Relaxed structures: Cs4PbI6

In Cs4PbI6, every I atom was replaced by Cl or Br. Each began in the structure of Cs4PbI6, and the atoms and the lattice relaxed within its symmetry.

Cs4PbI6 (R-3c), relaxed in PBE (Quantum ESPRESSO):
{"group": "R-3c", "cell": {"a": 14.92, "c": 18.624}, "sites": [["Cs", "6a", 0, 0, 0.25], ["Cs", "18e", 0, 0.3804, 0.25], ["I", "36f", 0.0316, 0.193, 0.3982], ["Pb", "6b", 0, 0, 0]]}

Cs4PbCl6 (R-3c), relaxed in PBE (Quantum ESPRESSO):
{"group": "R-3c", "cell": {"a": 13.481, "c": 16.815}, "sites": [["Cl", "36f", 0.0276, 0.1888, 0.399], ["Cs", "6a", 0, 0, 0.25], ["Cs", "18e", 0, 0.372, 0.25], ["Pb", "6b", 0, 0, 0]]}

Cs4PbBr6 (R-3c), held on the lattice of Cs4PbI6, relaxed in PBE (Quantum ESPRESSO):
{"group": "R-3c", "cell": {"a": 14.92, "c": 18.623}, "sites": [["Br", "36f", 0.034, 0.1829, 0.403], ["Cs", "6a", 0, 0, 0.25], ["Cs", "18e", 0, 0.404, 0.25], ["Pb", "6b", 0, 0, 0]]}
